Relaxed structures: BiTaO4

The amount of As in BiTaO4 was varied, by putting it in place of one Ta atom (site 2 of 2) in cells of 48 and 24 atoms. In each cell the atoms and the lattice relaxed.

BiTaO4 (P-1), relaxed in HSE12s:
{"group": "P-1", "cell": {"a": 5.574, "b": 7.673, "c": 7.788, "alpha": 102.54, "beta": 90.25, "gamma": 93.64}, "sites": [["Bi", "2i", 0.213, 0.1628, 0.3798], ["Bi", "2i", 0.2717, 0.1176, 0.8745], ["O", "2i", 0.0468, 0.8489, 0.8481], ["O", "2i", 0.0553, 0.4583, 0.7791], ["O", "2i", 0.0648, 0.8921, 0.3268], ["O", "2i", 0.2139, 0.6703, 0.5474], ["O", "2i", 0.3366, 0.6872, 0.0518], ["O", "2i", 0.4273, 0.4535, 0.2666], ["O", "2i", 0.4553, 0.1666, 0.6395], ["O", "2i", 0.4896, 0.1055, 0.18], ["Ta", "2i", 0.2584, 0.674, 0.3081], ["Ta", "2i", 0.2757, 0.6578, 0.8064]]}

As substituting for Ta (site 2 of 2) in BiTaO4 (P-1), 12.5% As, relaxed in HSE06:
48
Lattice="5.0898 7.6176 -0.0474 5.587 1.6808 -7.5366 -5.5702 1.7356 -7.52" pbc="T T T"
O 2.154 6.375 -13.075
O 5.489 9.643 -12.601
O 2.69 9.123 -12.355
Bi 1.124 4.019 -12.166
O 4.204 5.18 -11.652
O 6.437 7.593 -11.009
O 0.934 7.559 -10.881
Bi 4.064 8.749 -10.545
O 2.457 3.532 -10.277
O -0.376 3.12 -9.984
Ta 3.895 4.736 -9.813
Ta -1.506 4.796 -9.786
O 2.742 6.284 -9.532
O 5.6 5.612 -9.214
O 0.125 5.748 -9.201
As 1.229 7.153 -9.056
Ta 6.794 7.046 -9.026
O 2.379 8.721 -8.963
O 8.029 8.81 -8.893
O -0.081 8.373 -8.714
O 5.452 8.452 -8.68
Bi -4.103 2.816 -8.461
Bi 1.463 2.806 -8.391
O -2.016 4.208 -7.942
O 3.535 4.167 -7.921
O 1.554 6.915 -7.276
O 7.129 6.817 -7.154
Bi 3.591 8.192 -6.737
Bi 9.225 8.177 -6.688
O 5.265 2.574 -6.47
O -0.333 2.602 -6.418
O -2.909 2.201 -6.231
O 2.689 2.17 -6.142
Ta -1.682 3.971 -6.052
Ta 3.902 3.949 -6.044
O -0.584 5.495 -5.925
O 5.013 5.455 -5.87
O 2.165 4.703 -5.552
Ta 1.121 6.326 -5.316
Ta 6.712 6.278 -5.204
O 5.544 7.909 -5.001
O 2.639 7.448 -4.892
Bi 1.126 2.285 -4.557
O 4.295 3.436 -4.139
Bi 3.988 7.042 -2.962
O 2.505 1.897 -2.753
O -0.435 1.409 -2.446
O 2.909 4.626 -2.066

As substituting for Ta (site 2 of 2) in BiTaO4 (P-1), 12.5% As, relaxed in PBEsol:
48
Lattice="5.0846 7.6152 -0.0172 5.5459 1.6745 -7.4923 -5.5502 1.6957 -7.4988" pbc="T T T"
O 2.1 6.3 -12.928
O 5.433 9.599 -12.51
O 2.636 9.087 -12.25
Bi 1.092 3.997 -12.053
O 6.336 7.551 -10.914
O 0.825 7.548 -10.812
Bi 4.065 8.682 -10.512
O 2.474 3.509 -10.265
O -0.356 3.082 -9.933
Ta -1.496 4.741 -9.73
Ta 3.897 4.703 -9.75
O 2.769 6.293 -9.559
O 5.621 5.53 -9.119
O 0.165 5.662 -9.14
Ta 6.769 7.023 -8.99
As 1.231 7.118 -9.007
O 2.357 8.681 -8.898
O 7.993 8.778 -8.805
O -0.113 8.301 -8.572
O 5.408 8.389 -8.551
Bi -4.129 2.787 -8.381
Bi 1.434 2.79 -8.303
O -2.053 4.226 -7.899
O 3.459 4.197 -7.881
O 1.587 6.816 -7.212
O 7.141 6.758 -7.094
Bi 9.199 8.147 -6.665
Bi 3.655 8.162 -6.681
O -0.311 2.615 -6.454
O 5.242 2.596 -6.497
O -2.881 2.185 -6.191
O 2.66 2.171 -6.137
Ta -1.688 3.949 -6.009
Ta 3.873 3.934 -5.998
O -0.626 5.517 -5.909
O 4.943 5.49 -5.864
O 2.111 4.628 -5.452
Ta 1.116 6.305 -5.313
Ta 6.662 6.284 -5.184
O 5.464 7.912 -4.997
O 2.621 7.399 -4.82
Bi 1.098 2.313 -4.502
O 4.333 3.432 -4.128
O -1.264 3.488 -4.107
Bi 4.005 6.988 -2.954
O 2.507 1.927 -2.744
O -0.39 1.39 -2.425
O 2.953 4.672 -2.099

As substituting for Ta (site 2 of 2) in BiTaO4 (P-1), 12.5% As, relaxed in r2SCAN:
48
Lattice="5.1011 7.6131 -0.0577 5.5889 1.6971 -7.5308 -5.5762 1.7404 -7.5199" pbc="T T T"
O 2.146 6.387 -13.058
O 5.493 9.662 -12.598
O 2.681 9.151 -12.346
Bi 1.129 4.047 -12.13
O 4.237 5.201 -11.655
O 6.433 7.604 -11.002
O 0.907 7.581 -10.882
Bi 4.069 8.738 -10.572
O 2.472 3.535 -10.296
O -0.373 3.124 -9.985
Ta 3.905 4.74 -9.811
Ta -1.508 4.794 -9.785
O 2.753 6.301 -9.561
O 5.621 5.603 -9.205
O 0.141 5.736 -9.205
As 1.234 7.158 -9.06
Ta 6.802 7.057 -9.038
O 2.382 8.728 -8.962
O 8.043 8.822 -8.885
O -0.09 8.366 -8.684
O 5.455 8.453 -8.656
Bi -4.131 2.829 -8.432
Bi 1.45 2.827 -8.36
O -2.027 4.232 -7.942
O 3.522 4.197 -7.925
O 1.563 6.89 -7.276
O 7.148 6.813 -7.155
Bi 3.641 8.193 -6.747
Bi 9.249 8.175 -6.72
O 5.268 2.593 -6.5
O -0.326 2.619 -6.448
O -2.906 2.206 -6.225
O 2.681 2.182 -6.158
Ta -1.686 3.98 -6.05
Ta 3.907 3.959 -6.044
O -0.598 5.517 -5.928
O 5.004 5.483 -5.883
O 2.155 4.691 -5.542
Ta 1.129 6.336 -5.337
Ta 6.716 6.299 -5.217
O 5.533 7.929 -5.026
O 2.646 7.448 -4.886
Bi 1.132 2.317 -4.538
O 4.306 3.444 -4.149
Bi 3.993 7.019 -2.987
O 2.511 1.904 -2.758
O -0.425 1.402 -2.444
O 2.93 4.641 -2.081

As substituting for Ta (site 2 of 2) in BiTaO4 (P-1), 12.5% As, relaxed in HSE12s:
48
Lattice="5.0738 7.5764 -0.0636 5.5806 1.6804 -7.5198 -5.5535 1.7428 -7.4937" pbc="T T T"
O 2.158 6.365 -13.07
O 5.492 9.616 -12.587
O 2.702 9.098 -12.34
Bi 1.135 4.019 -12.145
O 4.172 5.173 -11.621
O 0.974 7.527 -10.859
Bi 4.039 8.719 -10.516
O 2.451 3.523 -10.242
O -0.375 3.117 -9.964
Ta 3.889 4.725 -9.783
Ta -1.498 4.787 -9.754
O 2.734 6.261 -9.486
O 5.585 5.604 -9.204
O 0.126 5.745 -9.187
As 1.229 7.133 -9.052
Ta 6.782 7.029 -9.019
O 2.381 8.699 -8.949
O 8.012 8.781 -8.889
O -0.063 8.356 -8.73
O 5.447 8.433 -8.688
Bi -4.083 2.822 -8.443
Bi 1.464 2.808 -8.381
O 3.544 4.142 -7.902
O -1.992 4.181 -7.921
O 1.539 6.914 -7.276
O 7.102 6.806 -7.145
Bi 9.206 8.137 -6.678
Bi 3.563 8.152 -6.739
O -0.338 2.581 -6.375
O 5.254 2.557 -6.438
O -2.905 2.195 -6.219
O 2.69 2.161 -6.117
Ta 3.894 3.932 -6.026
Ta -1.675 3.953 -6.029
O 5.009 5.429 -5.851
O -0.578 5.471 -5.909
O 2.166 4.699 -5.566
Ta 1.115 6.306 -5.312
Ta 6.702 6.251 -5.208
O 5.551 7.873 -4.978
O 2.633 7.428 -4.899
Bi 1.13 2.279 -4.55
O 4.27 3.428 -4.127
O 0.869 5.886 -3.474
Bi 3.97 7.013 -2.965
O 2.501 1.878 -2.745
O -0.445 1.406 -2.445
O 2.897 4.593 -2.047

As substituting for Ta (site 2 of 2) in BiTaO4 (P-1), 25% As, relaxed in HSE06:
24
Lattice="5.552 -0.0374 -0.0076 -0.5005 7.5887 -0.0718 -0.0044 -1.728 7.4693" pbc="T T T"
O 1.523 5.157 0.254
Bi 3.553 6.381 0.717
O 5.234 0.842 1.03
O 2.66 0.423 1.321
Ta 3.888 2.169 1.48
O 4.947 3.73 1.599
O 2.115 2.92 1.931
Ta 1.11 4.545 2.211
O -0.087 6.175 2.525
O 2.646 5.656 2.6
Bi 1.128 0.575 2.971
O 4.214 1.729 3.372
O 0.888 4.118 4.08
Bi 4.03 5.272 4.395
O 2.482 0.109 4.724
O 5.141 -0.331 5.05
Ta 3.948 1.339 5.255
O 2.693 2.82 5.452
O 0.045 2.338 5.793
As 1.196 3.699 5.926
O 2.354 5.231 6.046
O -0.095 4.918 6.278
Bi 1.439 -0.652 6.607
O 3.513 0.718 7.062

As substituting for Ta (site 2 of 2) in BiTaO4 (P-1), 25% As, relaxed in PBEsol:
24
Lattice="5.5286 -0.0193 -0.0008 -0.4739 7.5702 -0.0512 -0.0007 -1.7033 7.4564" pbc="T T T"
O 1.567 5.084 0.28
Bi 3.629 6.368 0.759
O 5.231 0.888 0.99
O 2.659 0.45 1.321
Ta 3.86 2.193 1.491
O 4.89 3.788 1.586
O 2.08 2.886 2.012
Ta 1.11 4.565 2.186
O -0.111 6.182 2.49
O 2.629 5.654 2.645
Bi 1.112 0.621 2.987
O 4.285 1.751 3.362
O 0.817 4.153 4.095
Bi 4.049 5.227 4.414
O 2.501 0.149 4.703
O 5.152 -0.319 5.067
Ta 3.966 1.339 5.251
O 2.754 2.883 5.384
O 0.112 2.287 5.801
As 1.221 3.704 5.919
O 2.359 5.245 6.061
O -0.108 4.889 6.359
Bi 1.422 -0.614 6.63
O 3.463 0.798 7.064

As substituting for Ta (site 2 of 2) in BiTaO4 (P-1), 25% As, relaxed in r2SCAN:
24
Lattice="5.5576 -0.0302 -0.0066 -0.4913 7.5773 -0.0814 -0.0052 -1.7348 7.4761" pbc="T T T"
O 1.536 5.124 0.251
Bi 3.605 6.366 0.714
O 5.242 0.85 1.008
O 2.663 0.425 1.317
Ta 3.888 2.176 1.479
O 4.94 3.746 1.592
O 2.108 2.906 1.943
Ta 1.116 4.553 2.192
O -0.093 6.177 2.497
O 2.649 5.655 2.607
Bi 1.135 0.593 2.986
O 4.238 1.728 3.366
O 0.873 4.121 4.079
Bi 4.035 5.234 4.392
O 2.495 0.1 4.717
O 5.152 -0.343 5.061
Ta 3.962 1.32 5.253
O 2.714 2.822 5.429
O 0.066 2.305 5.793
As 1.206 3.684 5.923
O 2.365 5.224 6.05
O -0.098 4.893 6.307
Bi 1.428 -0.646 6.634
O 3.507 0.731 7.067

As substituting for Ta (site 2 of 2) in BiTaO4 (P-1), 25% As, relaxed in HSE12s:
24
Lattice="5.5396 -0.0433 -0.0101 -0.5077 7.5487 -0.0842 -0.0059 -1.7314 7.4456" pbc="T T T"
O 1.495 5.152 0.238
Bi 3.52 6.337 0.687
O 5.214 0.808 1.048
O 2.649 0.407 1.316
Ta 3.876 2.142 1.473
O 4.94 3.692 1.595
O 2.111 2.905 1.889
Ta 1.105 4.514 2.198
O -0.075 6.133 2.53
O 2.644 5.624 2.569
Bi 1.128 0.563 2.957
O 4.175 1.717 3.364
O 0.918 4.075 4.06
Bi 4.002 5.243 4.362
O 2.466 0.088 4.713
O 5.119 -0.339 5.019
Ta 3.933 1.323 5.237
O 2.669 2.782 5.46
O 0.03 2.334 5.764
As 1.184 3.675 5.891
O 2.342 5.196 6.016
O -0.09 4.898 6.218
Bi 1.436 -0.658 6.575
O 3.52 0.678 7.035
